Relaxed structures: MgZn3Se4

In MgZn3Se4, one Zn atom in 12 (site 1 of 2) was replaced by Ag, Cd or Hg. All runs used one cell of 32 atoms, in which the atoms and the lattice relaxed.

MgZn3Se4 (I-42m), relaxed in r2SCAN:
{"group": "I-42m", "cell": {"a": 5.741, "c": 11.458}, "sites": [["Mg", "2a", 0, 0, 0], ["Se", "8i", 0.2422, 0.2422, 0.6282], ["Zn", "2b", 0, 0, 0.5], ["Zn", "4d", 0, 0.5, 0.25]]}

MgZn3Se4 (I-42m), relaxed in r2SCAN+D3(BJ):
{"group": "I-42m", "cell": {"a": 5.71, "c": 11.395}, "sites": [["Mg", "2a", 0, 0, 0], ["Se", "8i", 0.2423, 0.2423, 0.6282], ["Zn", "2b", 0, 0, 0.5], ["Zn", "4d", 0, 0.5, 0.25]]}

MgZn3Se4 (I-42m), relaxed in HSE06:
{"group": "I-42m", "cell": {"a": 5.767, "c": 11.522}, "sites": [["Mg", "2a", 0, 0, 0], ["Se", "8i", 0.243, 0.243, 0.6279], ["Zn", "2b", 0, 0, 0.5], ["Zn", "4d", 0, 0.5, 0.25]]}

MgZn3Se4 (I-42m), relaxed in HISS:
{"group": "I-42m", "cell": {"a": 5.734, "c": 11.459}, "sites": [["Mg", "2a", 0, 0, 0], ["Se", "8i", 0.2424, 0.2424, 0.6282], ["Zn", "2b", 0, 0, 0.5], ["Zn", "4d", 0, 0.5, 0.25]]}

Ag substituting for Zn (site 1 of 2) in MgZn3Se4 (I-42m), 1 in 12, spin-polarized, relaxed in r2SCAN:
{"group": "I-4m2", "cell": {"a": 8.078, "c": 23.355}, "sites": [["Ag", "2b", 0, 0, 0.5], ["Mg", "4e", 0, 0, 0.2533], ["Mg", "4f", 0, 0.5, 0.0008], ["Se", "8i", 0, 0.2411, 0.0644], ["Se", "8i", 0, 0.2537, 0.5686], ["Se", "8i", 0, 0.2537, 0.8116], ["Se", "8i", 0, 0.2607, 0.3149], ["Zn", "2a", 0, 0, 0], ["Zn", "2c", 0, 0.5, 0.25], ["Zn", "2d", 0, 0.5, 0.75], ["Zn", "16j", 0.2463, 0.2479, 0.8737]]}

Ag substituting for Zn (site 1 of 2) in MgZn3Se4 (I-42m), 1 in 12, spin-polarized, relaxed in PBEsol:
{"group": "I-4m2", "cell": {"a": 8.033, "c": 23.251}, "sites": [["Ag", "2b", 0, 0, 0.5], ["Mg", "4e", 0, 0, 0.2534], ["Mg", "4f", 0, 0.5, 0.0007], ["Se", "8i", 0, 0.2401, 0.0646], ["Se", "8i", 0, 0.2509, 0.5684], ["Se", "8i", 0, 0.2548, 0.8119], ["Se", "8i", 0, 0.2619, 0.3152], ["Zn", "2a", 0, 0, 0], ["Zn", "2c", 0, 0.5, 0.25], ["Zn", "2d", 0, 0.5, 0.75], ["Zn", "16j", 0.2463, 0.2482, 0.8738]]}

Ag substituting for Zn (site 1 of 2) in MgZn3Se4 (I-42m), 1 in 12, spin-polarized, relaxed in r2SCAN+D3(BJ):
{"group": "I-4m2", "cell": {"a": 8.03, "c": 23.243}, "sites": [["Ag", "2b", 0, 0, 0.5], ["Mg", "4e", 0, 0, 0.2534], ["Mg", "4f", 0, 0.5, 0.0009], ["Se", "8i", 0, 0.2412, 0.0644], ["Se", "8i", 0, 0.2535, 0.8116], ["Se", "8i", 0, 0.2538, 0.5686], ["Se", "8i", 0, 0.2608, 0.315], ["Zn", "2a", 0, 0, 0], ["Zn", "2c", 0, 0.5, 0.25], ["Zn", "2d", 0, 0.5, 0.75], ["Zn", "16j", 0.2462, 0.2478, 0.8737]]}

Cd substituting for Zn (site 1 of 2) in MgZn3Se4 (I-42m), 1 in 12, relaxed in r2SCAN:
{"group": "I-4m2", "cell": {"a": 8.148, "c": 23.093}, "sites": [["Cd", "2b", 0, 0, 0.5], ["Mg", "4e", 0, 0, 0.253], ["Mg", "4f", 0, 0.5, 0.0001], ["Se", "8i", 0, 0.2417, 0.0641], ["Se", "8i", 0, 0.254, 0.8118], ["Se", "8i", 0, 0.2557, 0.5688], ["Se", "8i", 0, 0.2604, 0.3148], ["Zn", "2a", 0, 0, 0], ["Zn", "2c", 0, 0.5, 0.25], ["Zn", "2d", 0, 0.5, 0.75], ["Zn", "16j", 0.2463, 0.2466, 0.1265]]}

Cd substituting for Zn (site 1 of 2) in MgZn3Se4 (I-42m), 1 in 12, relaxed in PBEsol:
{"group": "I-4m2", "cell": {"a": 8.109, "c": 22.979}, "sites": [["Cd", "2b", 0, 0, 0.5], ["Mg", "4e", 0, 0, 0.2531], ["Mg", "4f", 0, 0.5, 0.0003], ["Se", "8i", 0, 0.2405, 0.0643], ["Se", "8i", 0, 0.2546, 0.569], ["Se", "8i", 0, 0.255, 0.812], ["Se", "8i", 0, 0.2615, 0.3151], ["Zn", "2a", 0, 0, 0], ["Zn", "2c", 0, 0.5, 0.25], ["Zn", "2d", 0, 0.5, 0.75], ["Zn", "16j", 0.2463, 0.2466, 0.1265]]}

Cd substituting for Zn (site 1 of 2) in MgZn3Se4 (I-42m), 1 in 12, relaxed in r2SCAN+D3(BJ):
{"group": "I-4m2", "cell": {"a": 8.103, "c": 22.969}, "sites": [["Cd", "2b", 0, 0, 0.5], ["Mg", "4e", 0, 0, 0.2531], ["Mg", "4f", 0, 0.5, 0.0002], ["Se", "8i", 0, 0.2417, 0.064], ["Se", "8i", 0, 0.2538, 0.8117], ["Se", "8i", 0, 0.2559, 0.5689], ["Se", "8i", 0, 0.2604, 0.3148], ["Zn", "2a", 0, 0, 0], ["Zn", "2c", 0, 0.5, 0.25], ["Zn", "2d", 0, 0.5, 0.75], ["Zn", "16j", 0.2462, 0.2466, 0.1266]]}

Cd substituting for Zn (site 1 of 2) in MgZn3Se4 (I-42m), 1 in 12, relaxed in HSE06:
{"group": "I-4m2", "cell": {"a": 8.185, "c": 23.206}, "sites": [["Cd", "2b", 0, 0, 0.5], ["Mg", "4e", 0, 0, 0.2527], ["Mg", "4f", 0, 0.5, 0.0001], ["Se", "8i", 0, 0.2425, 0.064], ["Se", "8i", 0, 0.2537, 0.8118], ["Se", "8i", 0, 0.2556, 0.5683], ["Se", "8i", 0, 0.2594, 0.3146], ["Zn", "2a", 0, 0, 0], ["Zn", "2c", 0, 0.5, 0.25], ["Zn", "2d", 0, 0.5, 0.75], ["Zn", "16j", 0.2466, 0.2469, 0.1264]]}

Cd substituting for Zn (site 1 of 2) in MgZn3Se4 (I-42m), 1 in 12, relaxed in HISS:
{"group": "I-4m2", "cell": {"a": 8.137, "c": 23.086}, "sites": [["Cd", "2b", 0, 0, 0.5], ["Mg", "4e", 0, 0, 0.2528], ["Mg", "4f", 0, 0.5, 0.0002], ["Se", "8i", 0, 0.2419, 0.0641], ["Se", "8i", 0, 0.2541, 0.8119], ["Se", "8i", 0, 0.2551, 0.5685], ["Se", "8i", 0, 0.26, 0.3147], ["Zn", "2a", 0, 0, 0], ["Zn", "2c", 0, 0.5, 0.25], ["Zn", "2d", 0, 0.5, 0.75], ["Zn", "16j", 0.2466, 0.2468, 0.1265]]}

Hg substituting for Zn (site 1 of 2) in MgZn3Se4 (I-42m), 1 in 12, relaxed in r2SCAN:
{"group": "I-4m2", "cell": {"a": 8.147, "c": 23.127}, "sites": [["Hg", "2b", 0, 0, 0.5], ["Mg", "4e", 0, 0, 0.2532], ["Mg", "4f", 0, 0.5, 0.0005], ["Se", "8i", 0, 0.2415, 0.0641], ["Se", "8i", 0, 0.2538, 0.8116], ["Se", "8i", 0, 0.2576, 0.5695], ["Se", "8i", 0, 0.2606, 0.3148], ["Zn", "2a", 0, 0, 0], ["Zn", "2c", 0, 0.5, 0.25], ["Zn", "2d", 0, 0.5, 0.75], ["Zn", "16j", 0.2458, 0.2466, 0.1267]]}

Hg substituting for Zn (site 1 of 2) in MgZn3Se4 (I-42m), 1 in 12, relaxed in PBEsol:
{"group": "I-4m2", "cell": {"a": 8.108, "c": 23.015}, "sites": [["Hg", "2b", 0, 0, 0.5], ["Mg", "4e", 0, 0, 0.2534], ["Mg", "4f", 0, 0.5, 0.0006], ["Se", "8i", 0, 0.2403, 0.0644], ["Se", "8i", 0, 0.2547, 0.8118], ["Se", "8i", 0, 0.2565, 0.5696], ["Se", "8i", 0, 0.2618, 0.3151], ["Zn", "2a", 0, 0, 0], ["Zn", "2c", 0, 0.5, 0.25], ["Zn", "2d", 0, 0.5, 0.75], ["Zn", "16j", 0.2458, 0.2465, 0.1267]]}

Hg substituting for Zn (site 1 of 2) in MgZn3Se4 (I-42m), 1 in 12, relaxed in r2SCAN+D3(BJ):
{"group": "I-4m2", "cell": {"a": 8.102, "c": 23.003}, "sites": [["Hg", "2b", 0, 0, 0.5], ["Mg", "4e", 0, 0, 0.2534], ["Mg", "4f", 0, 0.5, 0.0006], ["Se", "8i", 0, 0.2415, 0.0641], ["Se", "8i", 0, 0.2535, 0.8115], ["Se", "8i", 0, 0.2579, 0.5695], ["Se", "8i", 0, 0.2607, 0.3149], ["Zn", "2a", 0, 0, 0], ["Zn", "2c", 0, 0.5, 0.25], ["Zn", "2d", 0, 0.5, 0.75], ["Zn", "16j", 0.2457, 0.2465, 0.1267]]}

Hg substituting for Zn (site 1 of 2) in MgZn3Se4 (I-42m), 1 in 12, relaxed in HSE06:
{"group": "I-4m2", "cell": {"a": 8.183, "c": 23.232}, "sites": [["Hg", "2b", 0, 0, 0.5], ["Mg", "4e", 0, 0, 0.2528], ["Mg", "4f", 0, 0.5, 0.0005], ["Se", "8i", 0, 0.2423, 0.064], ["Se", "8i", 0, 0.2535, 0.8117], ["Se", "8i", 0, 0.257, 0.5687], ["Se", "8i", 0, 0.2595, 0.3146], ["Zn", "2a", 0, 0, 0], ["Zn", "2c", 0, 0.5, 0.25], ["Zn", "2d", 0, 0.5, 0.75], ["Zn", "16j", 0.2463, 0.2469, 0.1265]]}

Hg substituting for Zn (site 1 of 2) in MgZn3Se4 (I-42m), 1 in 12, relaxed in HISS:
{"group": "I-4m2", "cell": {"a": 8.135, "c": 23.109}, "sites": [["Hg", "2b", 0, 0, 0.5], ["Mg", "4e", 0, 0, 0.2528], ["Mg", "4f", 0, 0.5, 0.0005], ["Se", "8i", 0, 0.2417, 0.0641], ["Se", "8i", 0, 0.254, 0.8119], ["Se", "8i", 0, 0.2564, 0.5688], ["Se", "8i", 0, 0.2601, 0.3147], ["Zn", "2a", 0, 0, 0], ["Zn", "2c", 0, 0.5, 0.25], ["Zn", "2d", 0, 0.5, 0.75], ["Zn", "16j", 0.2463, 0.2469, 0.1265]]}
